Relaxed structures: NaPd3Ge2

In NaPd3Ge2, one Pd atom in 18 (site 2 of 2) was replaced by Co, Cd or Pt. All runs used one cell of 36 atoms, in which the atoms and the lattice relaxed.

Co substituting for Pd (site 2 of 2) in NaPd3Ge2 (Imma), 1 in 18, relaxed in r2SCAN:
36
Lattice="-7.2706 0 0 0 -9.9789 0.0709 3.6353 4.9276 8.625" pbc="T T T"
Pd -5.158 -4.989 0.035
Pd -2.108 -4.989 0.035
Co -5.208 0 0
Pd -2.081 0 0
Ge 0.069 -9.126 1.112
Ge -0.01 -5.935 1.133
Na -3.641 -2.513 1.254
Pd -5.279 -7.512 1.435
Pd -1.989 -7.529 1.519
Na 0.023 -2.539 1.695
Ge -3.701 0.594 1.703
Ge -3.63 -5.698 1.844
Pd -1.462 -0.015 2.835
Pd -5.825 -5.064 2.932
Pd -1.446 -5.044 2.942
Pd -5.821 -0.07 2.851
Ge -3.633 -0.818 3.949
Ge -3.645 -4.24 4.022
Na 0.014 -7.522 4.227
Pd -1.823 -2.514 4.327
Pd 1.812 -2.538 4.368
Na -3.622 2.47 4.469
Ge 0.002 -4.234 4.747
Ge -0.01 -0.812 4.674
Pd -2.186 -4.982 5.845
Pd -2.189 0.012 5.764
Pd 2.189 -0.007 5.754
Pd 2.173 -5.036 5.861
Ge 0.006 0.646 6.852
Ge -0.066 -5.645 6.993
Na -3.612 -2.512 7.001
Pd 1.646 2.478 7.177
Pd -1.644 2.461 7.261
Na -0.006 -2.538 7.442
Ge -3.645 0.884 7.563
Ge -3.566 4.075 7.583

Co substituting for Pd (site 2 of 2) in NaPd3Ge2 (Imma), 1 in 18, relaxed in PBEsol:
36
Lattice="-7.2279 0 0 0 -9.9265 0.0645 3.614 4.907 8.592" pbc="T T T"
Pd -5.145 -4.963 0.032
Pd -2.078 -4.963 0.032
Co -5.191 0 0
Pd -2.053 0 0
Ge 0.065 -9.051 1.107
Ge -0.008 -5.925 1.132
Na -3.633 -2.499 1.248
Pd -5.233 -7.471 1.435
Pd -1.988 -7.489 1.504
Na 0.026 -2.525 1.685
Ge -3.674 0.586 1.691
Ge -3.608 -5.658 1.825
Pd -5.784 -0.061 2.839
Pd -1.457 -0.012 2.825
Pd -5.785 -5.029 2.916
Pd -1.442 -5.014 2.924
Ge -3.612 -0.818 3.935
Ge -3.623 -4.206 4.007
Na 0.013 -7.478 4.215
Pd -1.811 -2.5 4.31
Pd 1.803 -2.519 4.347
Na -3.601 2.459 4.441
Ge -0.009 -0.814 4.65
Ge 0.002 -4.201 4.722
Pd -2.171 0.01 5.74
Pd 2.171 -0.006 5.733
Pd -2.17 -4.959 5.817
Pd 2.157 -5.007 5.832
Ge 0.006 0.638 6.832
Ge -0.06 -5.606 6.966
Na -3.588 -2.495 6.972
Pd -1.619 2.452 7.221
Pd 1.626 2.47 7.153
Na -0.019 -2.521 7.408
Ge -3.622 0.905 7.524
Ge -3.549 4.032 7.549

Co substituting for Pd (site 2 of 2) in NaPd3Ge2 (Imma), 1 in 18, relaxed in HSE06:
36
Lattice="-7.2363 0 0 0 -10.0353 0.0846 3.6181 4.9436 8.6305" pbc="T T T"
Pd -5.115 -5.018 0.042
Pd -2.119 -5.018 0.042
Co -5.17 0 0
Pd -2.098 0 0
Ge 0.072 -9.222 1.133
Ge -0.013 -5.921 1.141
Na -3.632 -2.518 1.247
Pd -5.307 -7.551 1.433
Pd -1.933 -7.571 1.532
Na 0.018 -2.557 1.702
Ge -3.688 0.64 1.698
Ge -3.612 -5.767 1.851
Pd -1.463 -0.026 2.84
Pd -5.787 -5.098 2.947
Pd -5.777 -0.087 2.854
Pd -1.446 -5.072 2.96
Ge -3.624 -4.273 4.039
Ge -3.611 -0.828 3.958
Na 0.02 -7.571 4.217
Pd -1.811 -2.531 4.342
Pd 1.807 -2.56 4.373
Na -3.598 2.48 4.498
Ge -0.006 -0.818 4.676
Ge 0.007 -4.264 4.758
Pd -2.169 0.006 5.768
Pd 2.172 -0.02 5.755
Pd 2.155 -5.066 5.875
Pd -2.159 -5.004 5.861
Ge 0.006 0.675 6.864
Ge -0.07 -5.731 7.018
Na -3.6 -2.535 7.014
Pd 1.685 2.479 7.183
Pd -1.689 2.459 7.283
Na -0.014 -2.573 7.468
Ge -3.631 0.829 7.574
Ge -3.546 4.13 7.582

Cd substituting for Pd (site 2 of 2) in NaPd3Ge2 (Imma), 1 in 18, relaxed in r2SCAN:
36
Lattice="-7.3478 0 0 0 -10.0339 0.0203 3.6739 4.9993 8.6957" pbc="T T T"
Pd -5.128 -5.017 0.01
Pd -2.222 -5.017 0.01
Cd -5.08 0 0
Pd -2.332 0 0
Ge -0.104 -9.323 1.109
Ge 0.005 -5.715 1.088
Na -3.529 -2.589 1.314
Pd -5.682 -7.554 1.412
Pd -1.698 -7.49 1.452
Na 0.026 -2.525 1.676
Ge -3.69 -5.918 1.813
Ge -3.622 1.016 1.974
Pd -5.844 -5.018 2.916
Pd -1.513 -5.005 2.908
Pd -5.849 0.01 2.886
Pd -1.511 -0.018 2.938
Ge -3.67 -4.229 3.997
Ge -3.687 -0.815 4.006
Na -0.013 -7.558 4.069
Pd -5.509 -2.51 4.341
Pd -1.835 -2.524 4.375
Na -3.686 2.524 4.647
Ge -0.013 -4.219 4.71
Ge 0.003 -0.806 4.719
Pd -2.175 -5.045 5.83
Pd 2.163 -5.016 5.778
Pd -2.17 -0.017 5.8
Pd 2.161 -0.029 5.808
Ge 0.052 -6.051 6.742
Ge -0.017 0.883 6.903
Na -3.648 -2.509 7.04
Pd -2.008 2.52 7.304
Pd 1.976 2.455 7.264
Na 0.145 -2.446 7.402
Ge -3.669 0.68 7.628
Ge -3.777 4.288 7.607

Cd substituting for Pd (site 2 of 2) in NaPd3Ge2 (Imma), 1 in 18, relaxed in PBEsol:
36
Lattice="-7.2985 0 0 0 -9.9913 0.0121 3.6492 4.9851 8.668" pbc="T T T"
Pd -5.099 -4.996 0.006
Pd -2.201 -4.996 0.006
Cd -5.047 0 0
Pd -2.302 0 0
Ge -0.098 -9.284 1.105
Ge 0.006 -5.685 1.088
Na -3.515 -2.57 1.301
Pd -5.651 -7.519 1.415
Pd -1.676 -7.456 1.45
Na 0.02 -2.51 1.663
Ge -3.666 -5.907 1.797
Ge -3.598 1.025 1.955
Pd -5.794 -4.993 2.903
Pd -1.514 -4.982 2.896
Pd -5.801 0.014 2.881
Pd -1.511 -0.013 2.931
Ge -3.646 -4.197 3.982
Ge -3.662 -0.817 3.995
Na -0.012 -7.522 4.06
Pd -5.473 -2.497 4.321
Pd -1.824 -2.509 4.359
Na -3.661 2.515 4.621
Ge -0.013 -4.19 4.685
Ge 0.004 -0.809 4.698
Pd 2.139 -4.994 5.749
Pd -2.151 -5.02 5.799
Pd -2.145 -0.013 5.777
Pd 2.135 -0.024 5.784
Ge 0.051 -6.031 6.725
Ge -0.016 0.901 6.883
Na -3.629 -2.496 7.017
Pd 1.973 2.45 7.23
Pd -2.001 2.513 7.265
Na 0.134 -2.436 7.379
Ge -3.643 0.679 7.592
Ge -3.748 4.278 7.576

Cd substituting for Pd (site 2 of 2) in NaPd3Ge2 (Imma), 1 in 18, relaxed in HSE06:
36
Lattice="-7.3162 0 0 0 -10.0787 0.0192 3.6581 5.0226 8.7195" pbc="T T T"
Pd -5.112 -5.039 0.01
Pd -2.209 -5.039 0.01
Cd -5.061 0 0
Pd -2.314 0 0
Ge -0.107 -9.36 1.116
Ge 0.003 -5.741 1.094
Na -3.507 -2.602 1.312
Pd -5.658 -7.587 1.41
Pd -1.697 -7.522 1.454
Na 0.029 -2.538 1.687
Ge -3.675 -5.935 1.812
Ge -3.607 1.014 1.978
Pd -5.816 -5.043 2.922
Pd -1.511 -5.027 2.915
Pd -5.821 0.011 2.891
Pd -1.507 -0.017 2.945
Ge -3.655 -4.25 4.015
Ge -3.671 -0.816 4.027
Na -0.011 -7.592 4.068
Pd -5.484 -2.522 4.352
Pd -1.826 -2.534 4.387
Ge -0.013 -4.24 4.711
Ge 0.004 -0.806 4.724
Na -3.669 2.536 4.671
Pd -2.163 -5.067 5.848
Pd 2.151 -5.039 5.794
Pd -2.158 -0.013 5.816
Pd 2.148 -0.029 5.824
Ge 0.051 -6.07 6.761
Ge -0.017 0.879 6.927
Na -3.629 -2.518 7.051
Pd -2 2.531 7.329
Pd 1.961 2.466 7.285
Na 0.151 -2.454 7.426
Ge -3.655 0.685 7.645
Ge -3.765 4.304 7.623

Pt substituting for Pd (site 2 of 2) in NaPd3Ge2 (Imma), 1 in 18, relaxed in r2SCAN:
36
Lattice="-7.2814 0 0 0 -10.0158 0.014 3.6407 4.9957 8.7155" pbc="T T T"
Pd -5.076 -5.008 0.007
Pd -2.211 -5.008 0.007
Pt -5.059 0 0
Pd -2.177 0 0
Ge 0.01 -9.316 1.106
Ge -0.004 -5.707 1.09
Na -3.654 -2.497 1.251
Pd -5.605 -7.504 1.447
Pd -1.678 -7.515 1.447
Na 0.01 -2.505 1.658
Ge -3.641 -5.899 1.811
Ge -3.644 0.894 1.803
Pd -5.799 -5.012 2.921
Pd -1.485 -5.006 2.921
Pd -5.796 -0.017 2.922
Pd -1.488 -0.015 2.91
Ge -3.643 -4.235 3.995
Ge -3.641 -0.791 3.994
Na -0.005 -7.519 4.147
Pd -1.822 -2.506 4.361
Pd 1.818 -2.515 4.368
Na -3.646 2.498 4.583
Ge -0.001 -4.229 4.736
Ge -0.002 -0.786 4.734
Pd -2.156 -5.003 5.807
Pd 2.152 -5.005 5.819
Pd -2.159 -0.008 5.809
Pd 2.155 -0.014 5.808
Ge -0.003 -5.914 6.927
Ge 0 0.879 6.919
Na -3.631 -2.515 7.072
Pd -1.965 2.483 7.283
Pd 1.963 2.495 7.282
Na -0.014 -2.523 7.479
Ge -3.645 0.687 7.64
Ge -3.631 4.295 7.623

Pt substituting for Pd (site 2 of 2) in NaPd3Ge2 (Imma), 1 in 18, relaxed in PBEsol:
36
Lattice="-7.2445 0 0 0 -9.9626 0.0143 3.6223 4.9688 8.6728" pbc="T T T"
Pd -5.062 -4.981 0.007
Pd -2.186 -4.981 0.007
Pt -5.041 0 0
Pd -2.167 0 0
Ge 0.005 -9.263 1.106
Ge -0.004 -5.683 1.092
Na -3.629 -2.486 1.25
Pd -5.579 -7.466 1.439
Pd -1.668 -7.474 1.442
Na 0.004 -2.493 1.648
Ge -3.623 -5.881 1.794
Ge -3.623 0.904 1.794
Pd -5.76 -4.987 2.907
Pd -1.487 -4.981 2.908
Pd -5.759 -0.016 2.906
Pd -1.488 -0.014 2.898
Ge -3.624 -4.202 3.98
Ge -3.623 -0.796 3.979
Na -0.003 -7.48 4.128
Pd -1.813 -2.493 4.341
Pd 1.809 -2.501 4.346
Na -3.625 2.486 4.559
Ge -0.001 -4.198 4.708
Ge -0.002 -0.792 4.707
Pd -2.137 -4.978 5.781
Pd 2.134 -4.98 5.789
Pd -2.138 -0.007 5.78
Pd 2.135 -0.013 5.779
Ge -0.001 -5.898 6.893
Ge 0 0.888 6.893
Na -3.618 -2.5 7.039
Pd -1.956 2.473 7.248
Pd 1.955 2.48 7.245
Na -0.006 -2.508 7.438
Ge -3.626 0.689 7.595
Ge -3.617 4.269 7.581

Pt substituting for Pd (site 2 of 2) in NaPd3Ge2 (Imma), 1 in 18, relaxed in HSE06:
36
Lattice="-7.2584 0 0 0 -10.0498 0.0118 3.6292 5.0145 8.7316" pbc="T T T"
Pd -5.074 -5.025 0.006
Pd -2.19 -5.025 0.006
Pt -5.05 0 0
Pd -2.168 0 0
Ge 0.008 -9.34 1.108
Ge -0.004 -5.736 1.098
Na -3.641 -2.508 1.246
Pd -5.574 -7.531 1.442
Pd -1.686 -7.54 1.447
Na 0.006 -2.515 1.669
Ge -3.63 -5.903 1.803
Ge -3.632 0.882 1.8
Pd -5.776 -5.03 2.922
Pd -1.486 -5.025 2.925
Pd -5.775 -0.02 2.92
Pd -1.487 -0.012 2.914
Ge -3.631 -4.249 4.013
Ge -3.63 -0.792 4.013
Na 0.002 -7.544 4.138
Pd -1.818 -2.512 4.367
Pd 1.811 -2.523 4.377
Na -3.627 2.509 4.605
Ge -0.001 -4.243 4.73
Ge -0.002 -0.786 4.73
Pd -2.145 -5.015 5.823
Pd 2.142 -5.023 5.83
Pd -2.146 -0.005 5.821
Pd 2.143 -0.011 5.818
Ge -0.003 -5.917 6.944
Ge -0.001 0.868 6.941
Na -3.623 -2.52 7.075
Pd -1.945 2.496 7.302
Pd 1.943 2.505 7.296
Na -0.012 -2.527 7.497
Ge -3.634 0.701 7.645
Ge -3.621 4.304 7.635
